Relaxed structures: Ti2SnO6

In Ti2SnO6, a fraction x of the Ti atoms was replaced by Hf. Every composition used one cell of 9 atoms with 2 of these sites, and the atoms and the lattice relaxed.

Ti2SnO6 (P-31m), relaxed in AM05 (VASP):
{"group": "P-31m", "cell": {"a": 5.012, "c": 4.46}, "sites": [["O", "6k", 0, 0.3443, 0.235], ["Sn", "1b", 0, 0, 0.5], ["Ti", "2c", "1/3", "2/3", 0]]}

Ti2SnO6 (P-31m), relaxed in MS1 (VASP):
{"group": "P-31m", "cell": {"a": 5.039, "c": 4.471}, "sites": [["O", "6k", 0, 0.3432, 0.2355], ["Sn", "1b", 0, 0, 0.5], ["Ti", "2c", "1/3", "2/3", 0]]}

Ti2SnO6 (P-31m), relaxed in WC (SIESTA):
{"group": "P-31m", "cell": {"a": 5.043, "c": 4.45}, "sites": [["O", "6k", 0, 0.3476, 0.2352], ["Sn", "1b", 0, 0, 0.5], ["Ti", "2c", "1/3", "2/3", 0]]}

HfTiSnO6 (P312), relaxed in PBEsol (our DFT code):
{"group": "P312", "cell": {"a": 5.162, "c": 4.453}, "sites": [["Hf", "1c", "1/3", "2/3", 0], ["O", "6l", 0.3459, 0.0152, 0.2392], ["Sn", "1b", 0, 0, 0.5], ["Ti", "1e", "2/3", "1/3", 0]]}

HfTiSnO6 (P312), relaxed in AM05 (VASP):
{"group": "P312", "cell": {"a": 5.158, "c": 4.463}, "sites": [["Hf", "1c", "1/3", "2/3", 0], ["O", "6l", 0.3454, 0.0138, 0.2382], ["Sn", "1b", 0, 0, 0.5], ["Ti", "1e", "2/3", "1/3", 0]]}

HfTiSnO6 (P312), relaxed in revTPSS (VASP):
{"group": "P312", "cell": {"a": 5.196, "c": 4.479}, "sites": [["Hf", "1c", "1/3", "2/3", 0], ["O", "6l", 0.3455, 0.0131, 0.2391], ["Sn", "1b", 0, 0, 0.5], ["Ti", "1e", "2/3", "1/3", 0]]}

HfTiSnO6 (P312), relaxed in MS1 (VASP):
{"group": "P312", "cell": {"a": 5.179, "c": 4.468}, "sites": [["Hf", "1c", "1/3", "2/3", 0], ["O", "6l", 0.3441, 0.0127, 0.2385], ["Sn", "1b", 0, 0, 0.5], ["Ti", "1e", "2/3", "1/3", 0]]}

HfTiSnO6 (P312), relaxed in WC (SIESTA):
{"group": "P312", "cell": {"a": 5.193, "c": 4.452}, "sites": [["Hf", "1c", "1/3", "2/3", 0], ["O", "6l", 0.3487, 0.0144, 0.2386], ["Sn", "1b", 0, 0, 0.5], ["Ti", "1e", "2/3", "1/3", 0]]}

Hf2SnO6 (P-31m), relaxed in HSE06 (our DFT code):
{"group": "P-31m", "cell": {"a": 5.324, "c": 4.446}, "sites": [["Hf", "2c", "1/3", "2/3", 0], ["O", "6k", 0, 0.3305, 0.2423], ["Sn", "1b", 0, 0, 0.5]]}

Hf2SnO6 (P-31m), relaxed in PBEsol (our DFT code):
{"group": "P-31m", "cell": {"a": 5.32, "c": 4.448}, "sites": [["Hf", "2c", "1/3", "2/3", 0], ["O", "6k", 0, 0.3323, 0.2427], ["Sn", "1b", 0, 0, 0.5]]}

Hf2SnO6 (P-31m), relaxed in r2SCAN (our DFT code):
{"group": "P-31m", "cell": {"a": 5.323, "c": 4.453}, "sites": [["Hf", "2c", "1/3", "2/3", 0], ["O", "6k", 0, 0.3312, 0.2428], ["Sn", "1b", 0, 0, 0.5]]}

Hf2SnO6 (P-31m), relaxed in MS1 (VASP):
{"group": "P-31m", "cell": {"a": 5.317, "c": 4.461}, "sites": [["Hf", "2c", "1/3", "2/3", 0], ["O", "6k", 0, 0.3327, 0.2413], ["Sn", "1b", 0, 0, 0.5]]}

Hf2SnO6 (P-31m), relaxed in WC (SIESTA):
{"group": "P-31m", "cell": {"a": 5.345, "c": 4.441}, "sites": [["Hf", "2c", "1/3", "2/3", 0], ["O", "6k", 0, 0.3359, 0.2417], ["Sn", "1b", 0, 0, 0.5]]}
